Crystal record: Pr2Ni3Ge2Si3 (Ibam)

The starting structure is that of Tm2Ni3Si5 (Ibam), with Tm replaced by Pr, and the Si on one of its sites replaced by Ge.

VASP relaxed the atoms and the lattice in PBE, with PBE PAW potentials (Si, Ni_pv, Ge_d, Pr_3), a 520 eV cutoff, Gaussian smearing of 0.1 eV and 5×5×5 k-points along the computed cell's own vectors. The spins are collinear and spin–orbit coupling is left out, so no moment has an orbital part. An atom's moment is the part within a sphere round it, so the atoms' moments needn't add up to the cell's.

Computing times, on virtual CPUs of a shared server
Method | k-points | Work | Runs | Total CPU time
PBE (VASP) | 5×5×5 | 1 cell of 20 atoms, relaxed | 4 | 6.3 h
A total includes any relaxation, mostly from another method's geometry, and further runs for band edges, spin states, other properties or references, whose cells and meshes can differ.

The 4f electrons of Pr are frozen in the core, as in Pr³⁺, so no computed moment includes theirs. By Hund's rules the free ion has 3.2 μB, from spin and orbit together, and a crystal's field can lower that. The PBE formation energy is against the pure elements, each relaxed by the same method, and has no fitted corrections. In a test on known compounds, such values lay typically 0.05 eV per atom from measured enthalpies, and over 0.18 in one case of ten. It doesn't show whether the crystal is stable against other compounds.

Property | Method and value
Net spin moment of the 20-atom cell, without the 4f electrons of Pr | PBE gives 0.00 μB
Formation energy | PBE gives −0.711 eV/atom
Volume | PBE gives 16.63 Å³ per atom

In PBE the state given has no atom with a moment of 0.1 μB or more, and no gap or one of under 0.1 eV. Its spins started with sizes of 1.5 μB on Ni. The crystal was first relaxed from a start with parallel spins, and two other patterns of signs were then tried at that geometry. Both ended with much the same moments as the first. An order that wasn't tried may lie lower. The relaxation kept the symmetry of the atoms and their starting spins. Any distortions of under 0.02 Å were then averaged out.

The crystal is orthorhombic (Ibam). Its 20-atom cell in JSON:
{"lattice_angstrom": [[-4.846, 5.8464, 2.9345], [4.846, -5.8464, 2.9345], [4.846, 5.8464, -2.9345]], "species": ["Si", "Si", "Si", "Si", "Si", "Si", "Ni", "Ni", "Ni", "Ni", "Ni", "Ni", "Ge", "Ge", "Ge", "Ge", "Pr", "Pr", "Pr", "Pr"], "fractional": [[0.75, 0.25, 0.5], [0.25, 0.75, 0.5], [0.8964, 0.149, 0.0454], [0.1036, 0.851, 0.9546], [0.3964, 0.351, 0.7474], [0.6036, 0.649, 0.2526], [0.75, 0.75, 0.0], [0.25, 0.25, 0.0], [0.8732, 0.387, 0.2602], [0.1268, 0.613, 0.7398], [0.3732, 0.113, 0.4863], [0.6268, 0.887, 0.5137], [0.9877, 0.75, 0.2377], [0.5123, 0.75, 0.7623], [0.0123, 0.25, 0.7623], [0.4877, 0.25, 0.2377], [0.6309, 0.2393, 0.8702], [0.3691, 0.7607, 0.1298], [0.1309, 0.2607, 0.3916], [0.8691, 0.7393, 0.6084]]}

Spin moments in μB, without the 4f electrons of Pr, in the same order of atoms:
PBE: 0.00 0.00 0.00 0.00 0.00 0.00 0.00 0.00 0.00 0.00 0.00 0.00 0.00 0.00 0.00 0.00 0.00 0.00 0.00 0.00